Computed properties of CaZn4S5 (I-4m2)

This crystal was derived from MgZn4O5 (I-4m2; itself made from ZnO by substitution) by replacing O by Se, then replacing Mg by Ca, then replacing Se by S.

How was it computed?
r2SCAN: meta-GGA DFT (our DFT code), gave the structure
HSE06: hybrid DFT (our DFT code), at the r2SCAN geometry
PBEsol: plane-wave DFT (our DFT code), relaxed for itself

Computing times, on virtual CPUs of a shared AMD EPYC server
Method | k-points | One run
r2SCAN (our DFT code) | 6×6×6 | 61 s on 1 CPU
PBEsol (our DFT code) | 6×6×6 | 36 s on 1 CPU
SCAN (VASP) | 6×6×6 | not given
TASK (VASP) | 6×6×6 | not given
HISS (our DFT code) | 4×4×4 | 70 s on 2 CPUs
HSE06 (our DFT code) | 4×4×4 | 65 s on 2 CPUs
One run is the wall time to compute the 10-atom cell from scratch, at fixed geometry with those k-points, plus any analysis of its bands, orbitals and charges, which differs between methods.

A machine-learned potential finds that this structure, once disturbed, distorts and gains at least 19 meV per atom. The formation energy's elemental references include the S8 molecule.

Where are the atoms?
The crystal is tetragonal (I-4m2). Its primitive cell in POSCAR format:
CaZn4S5
1.0
0 -3.9006 0
-3.9006 0 0
1.9503 -1.9503 -14.1248
S Ca Zn
5 1 4
Direct
0.1574 0.3426 0.6852
0.5643 0.9357 0.8713
0.9357 0.5643 0.1287
0.3426 0.1574 0.3148
0.75 0.75 0.5
0.5 0.5 0
0.7037 0.2963 0.5926
0.1111 0.8889 0.7778
0.8889 0.1111 0.2222
0.2963 0.7037 0.4074

What is known of its stability?
At 0 K, r2SCAN finds no imaginary vibration at the zone centre, though PBEsol finds it unstable against strain.

What does the calculation predict?
Method | Band gap (eV) | Formation energy (eV/atom) | Volume per atom (Å³) | Mean static permittivity
r2SCAN | 2.50 | −1.185 | 21.49 | 8.8
HSE06 | 3.15 | n/a | n/a | n/a
PBEsol | 1.93 | −1.003 | 21.05 | 9.4

In r2SCAN the gap is indirect; the valence edge is mainly S p; the conduction edge is mainly Zn s and S s.